Tm5Ni2B3 (R-3m)

The starting structure is that of Ti5Al2C3 (R-3m), with Ti replaced by Tm, Al replaced by Ni, and C replaced by B.

VASP relaxed the atoms and the lattice in PBE, with PBE PAW potentials (B, Ni_pv, Tm_3), a 520 eV cutoff, Gaussian smearing of 0.1 eV and 8×8×8 k-points along the computed cell's own vectors. The spins are collinear and spin–orbit coupling is left out, so no moment has an orbital part. An atom's moment is the part within a sphere round it, so the atoms' moments needn't add up to the cell's.

Computing times, on virtual CPUs of a shared server
Method | k-points | Work | Runs | Total CPU time
PBE (VASP) | 8×8×8 | 1 cell of 10 atoms, relaxed | 10 | 26 h
A total includes any relaxation, mostly from another method's geometry, and further runs for band edges, spin states, other properties or references, whose cells and meshes can differ.

A machine-learned potential finds that the relaxed structure, once disturbed, distorts and gains about 410 meV per atom or more. The 4f electrons of Tm are frozen in the core, as in Tm³⁺, so no computed moment includes theirs. By Hund's rules the free ion has 7 μB, from spin and orbit together, and a crystal's field can lower that. The PBE formation energy is against the pure elements, each relaxed by the same method, and has no fitted corrections. In a test on known compounds, such values lay typically 0.05 eV per atom from measured enthalpies, and over 0.18 in one case of ten.

Property | Method and value
Net spin moment of the 10-atom cell, without the 4f electrons of Tm | PBE gives 0.00 μB
Formation energy | PBE gives 0.057 eV/atom
Volume | PBE gives 18.81 Å³ per atom

In PBE the state given has no atom with a moment of 0.1 μB or more, and no gap or one of under 0.1 eV. Its spins started with sizes of 1.5 μB on Ni. The crystal was first relaxed from a start with parallel spins, and two other patterns of signs were then tried at that geometry. Both ended with much the same moments as the first. An order that wasn't tried may lie lower. The relaxation kept the symmetry of the atoms and their starting spins. Any distortions of under 0.02 Å were then averaged out.

As the formation energy is positive, the crystal is unstable against its elements in this method.

The crystal is trigonal (R-3m). Its 10-atom cell in POSCAR format:
Tm5Ni2B3
1.0
-3.5527 0 0
1.7764 -3.0767 0
1.7764 1.0256 17.2084
B Ni Tm
3 2 5
Direct
0.7322 0.8661 0.5983
0.2678 0.1339 0.4017
0 0 0
0.1993 0.5996 0.7989
0.8007 0.4004 0.2011
0 0.5 0.5
0.5412 0.7706 0.3119
0.3947 0.6973 0.092
0.6053 0.3027 0.908
0.4588 0.2294 0.6881

Spin moments in μB, without the 4f electrons of Tm, in the same order of atoms:
PBE: 0.00 0.00 0.00 0.00 0.00 0.00 0.00 0.00 0.00 0.00